Relaxed structures: MnVC2

One point defect at a time was put into MnVC2: V vacancy; N interstitial. The perfect cell has 36 atoms. Its lattice was held, and the atoms relaxed.

A neutral V vacancy in MnVC2 (P-6m2), 36-atom cell, relaxed in PBEsol (Quantum ESPRESSO):
{"group": "R3m", "cell": {"a": 8.049, "c": 15.84}, "sites": [["C", "9b", 0.1041, 0.5521, 0.4093], ["C", "9b", 0.1049, 0.5524, 0.5909], ["C", "9b", 0.1093, 0.5546, 0.9208], ["C", "9b", 0.1098, 0.5549, 0.745], ["C", "9b", 0.1108, 0.2216, 0.4116], ["C", "9b", 0.1109, 0.2218, 0.589], ["Mn", "3a", 0, 0, 0.3324], ["Mn", "3a", 0, 0, 0.6695], ["Mn", "3a", 0, 0, 0.9984], ["Mn", "18c", 0.0013, 0.334, 0], ["V", "3a", 0, 0, 0.1663], ["V", "3a", 0, 0, 0.5006], ["V", "18c", 0.0035, 0.3403, 0.4999]]}
